Relaxed structures: AlBP2

In AlBP2, every P atom was replaced by N or Sb. Each began in the structure of AlBP2, and the atoms and the lattice relaxed within its symmetry.

AlBP2 (Pmn21), relaxed in r2SCAN (our DFT code):
{"group": "Pmn2_1", "cell": {"a": 3.474, "b": 6.324, "c": 5.739}, "sites": [["Al", "2a", 0, 0.4183, 0.5012], ["B", "2a", 0, 0.0648, 0.0024], ["P", "2a", 0, 0.0652, 0.6431], ["P", "2a", 0, 0.3635, 0.1033]]}

AlBP2 (Pmn21), relaxed in LDA (Quantum ESPRESSO):
{"group": "Pmn2_1", "cell": {"a": 3.428, "b": 6.281, "c": 5.656}, "sites": [["Al", "2a", 0, 0.4194, 0.5031], ["B", "2a", 0, 0.0614, 0.0016], ["P", "2a", 0, 0.0653, 0.643], ["P", "2a", 0, 0.3586, 0.1024]]}

AlBP2 (Pmn21), relaxed in revTPSS (VASP):
{"group": "Pmn2_1", "cell": {"a": 3.462, "b": 6.338, "c": 5.71}, "sites": [["Al", "2a", 0, 0.4198, 0.5029], ["B", "2a", 0, 0.0613, 0.0014], ["P", "2a", 0, 0.0663, 0.643], ["P", "2a", 0, 0.3591, 0.1027]]}

AlBP2 (Pmn21), relaxed in rev-vdW-DF2 (CP2K):
{"group": "Pmn2_1", "cell": {"a": 3.481, "b": 6.333, "c": 5.746}, "sites": [["Al", "2a", 0, 0.4187, 0.5013], ["B", "2a", 0, 0.064, 0.0023], ["P", "2a", 0, 0.0651, 0.6435], ["P", "2a", 0, 0.3625, 0.1029]]}

AlBN2 (Pmn21), relaxed in r2SCAN (our DFT code):
{"group": "Pmn2_1", "cell": {"a": 2.83, "b": 5.017, "c": 4.516}, "sites": [["Al", "2a", 0, 0.4045, 0.5047], ["B", "2a", 0, 0.0839, 0.0036], ["N", "2a", 0, 0.0534, 0.6457], ["N", "2a", 0, 0.3803, 0.096]]}

AlBN2 (Pmn21), relaxed in LDA (Quantum ESPRESSO):
{"group": "Pmn2_1", "cell": {"a": 2.8, "b": 5.013, "c": 4.471}, "sites": [["Al", "2a", 0, 0.4036, 0.5066], ["B", "2a", 0, 0.082, 0.0037], ["N", "2a", 0, 0.0517, 0.6451], ["N", "2a", 0, 0.3776, 0.0946]]}

AlBN2 (Pmn21), relaxed in revTPSS (VASP):
{"group": "Pmn2_1", "cell": {"a": 2.83, "b": 5.05, "c": 4.517}, "sites": [["Al", "2a", 0, 0.4037, 0.506], ["B", "2a", 0, 0.0827, 0.0035], ["N", "2a", 0, 0.0524, 0.6455], ["N", "2a", 0, 0.3788, 0.0951]]}

AlBN2 (Pmn21), relaxed in rev-vdW-DF2 (CP2K):
{"group": "Pmn2_1", "cell": {"a": 2.84, "b": 5.033, "c": 4.545}, "sites": [["Al", "2a", 0, 0.4049, 0.504], ["B", "2a", 0, 0.0833, 0.0039], ["N", "2a", 0, 0.0538, 0.6455], ["N", "2a", 0, 0.3802, 0.0966]]}

AlBSb2 (Pmn21), relaxed in r2SCAN (our DFT code):
{"group": "Pmn2_1", "cell": {"a": 3.976, "b": 7.158, "c": 6.568}, "sites": [["Al", "2a", 0, 0.4183, 0.4985], ["B", "2a", 0, 0.064, 0.0039], ["Sb", "2a", 0, 0.0683, 0.6435], ["Sb", "2a", 0, 0.3698, 0.1042]]}

AlBSb2 (Pmn21), relaxed in PBEsol (VASP):
{"group": "Pmn2_1", "cell": {"a": 3.955, "b": 7.163, "c": 6.511}, "sites": [["Al", "2a", 0, 0.4189, 0.5005], ["B", "2a", 0, 0.0606, 0.0032], ["Sb", "2a", 0, 0.0683, 0.6434], ["Sb", "2a", 0, 0.3652, 0.103]]}

AlBSb2 (Pmn21), relaxed in LDA (Quantum ESPRESSO):
{"group": "Pmn2_1", "cell": {"a": 3.919, "b": 7.089, "c": 6.459}, "sites": [["Al", "2a", 0, 0.4184, 0.5], ["B", "2a", 0, 0.0616, 0.0034], ["Sb", "2a", 0, 0.068, 0.6434], ["Sb", "2a", 0, 0.3664, 0.1032]]}

AlBSb2 (Pmn21), relaxed in revTPSS (VASP):
{"group": "Pmn2_1", "cell": {"a": 3.962, "b": 7.176, "c": 6.523}, "sites": [["Al", "2a", 0, 0.4201, 0.5006], ["B", "2a", 0, 0.059, 0.0028], ["Sb", "2a", 0, 0.0697, 0.6433], ["Sb", "2a", 0, 0.364, 0.1033]]}
